Relaxed structures: MnBiS2Cl

One point defect at a time was put into MnBiS2Cl: S-on-Cl antisite; Bi-on-Mn antisite (next to 4 Cl and 2 S). The perfect cell has 30 atoms. Its lattice was held, and the atoms relaxed.

A neutral S-on-Cl antisite in MnBiS2Cl (C2/m), 30-atom cell, spin-polarized, relaxed in PBEsol (GPAW):
30
Lattice="6.1233 5.7518 0.0854 -6.1233 5.7518 -0.0854 -0.1393 0 9.1817" pbc="T T T"
Mn -6.118 5.752 -0.079
Cl -1.566 1.961 0.528
Cl -1.668 5.752 0.548
Cl -1.566 9.542 0.528
S 0.776 3.811 2.337
S -5.29 5.752 2.251
Bi 2.563 5.752 2.321
S 0.776 7.692 2.337
Bi -3.415 3.834 2.675
Bi -3.415 7.669 2.675
S -1.712 1.95 4.095
S -1.728 5.752 4.095
S -1.712 9.554 4.095
Mn -0.06 3.833 4.63
Mn -0.06 7.671 4.63
Mn 5.991 5.752 4.651
S 1.585 5.752 5.035
S 1.568 1.906 5.124
S 1.568 9.597 5.124
Bi -2.806 5.752 6.511
Bi 3.242 3.878 6.555
Bi 3.242 7.626 6.555
S -0.958 3.83 6.877
S 5.142 5.752 6.94
S -0.958 7.673 6.877
Cl 1.488 1.894 8.65
Cl 1.488 9.61 8.65
S 1.543 5.752 8.803
Mn -0.051 3.93 9.15
Mn -0.051 7.574 9.15

A neutral Bi-on-Mn antisite (next to 4 Cl and 2 S) in MnBiS2Cl (C2/m), 30-atom cell, spin-polarized, relaxed in PBEsol (GPAW):
{"group": "C2/m", "cell": {"a": 12.248, "b": 11.504, "c": 9.183, "beta": 90.07}, "sites": [["Bi", "2a", 0, 0, 0], ["Bi", "4i", 0.2213, 0.5, 0.2924], ["Bi", "8j", 0.2326, 0.1704, 0.2982], ["Cl", "4i", 0.1356, 0.5, 0.9403], ["Cl", "8j", 0.1378, 0.1817, 0.9372], ["Mn", "2c", 0, 0, 0.5], ["Mn", "4g", 0, 0.3432, 0], ["Mn", "4h", 0, 0.3317, 0.5], ["S", "4i", 0.0805, 0, 0.2702], ["S", "4i", 0.1338, 0.5, 0.5538], ["S", "8j", 0.0721, 0.3325, 0.2519], ["S", "8j", 0.1352, 0.1666, 0.5551]]}
